Relaxed structures: SnGe2Te3

In SnGe2Te3, every Te atom was replaced by S or Se. Each began in the structure of SnGe2Te3, and the atoms and the lattice relaxed within its symmetry.

SnGe2Te3 (P3m1), relaxed in PBEsol (GPAW):
{"group": "P3m1", "cell": {"a": 4.24, "c": 10.668}, "sites": [["Ge", "1b", "1/3", "2/3", 0.3192], ["Ge", "1c", "2/3", "1/3", 0.0018], ["Sn", "1a", 0, 0, 0.6599], ["Te", "1a", 0, 0, 0.1804], ["Te", "1b", "1/3", "2/3", 0.8633], ["Te", "1c", "2/3", "1/3", 0.4964]]}

SnGe2Se3 (P3m1), relaxed in PBEsol (GPAW):
{"group": "P3m1", "cell": {"a": 3.998, "c": 10.037}, "sites": [["Ge", "1b", "1/3", "2/3", 0.3193], ["Ge", "1c", "2/3", "1/3", 0.0032], ["Se", "1a", 0, 0, 0.1795], ["Se", "1b", "1/3", "2/3", 0.863], ["Se", "1c", "2/3", "1/3", 0.4953], ["Sn", "1a", 0, 0, 0.6607]]}
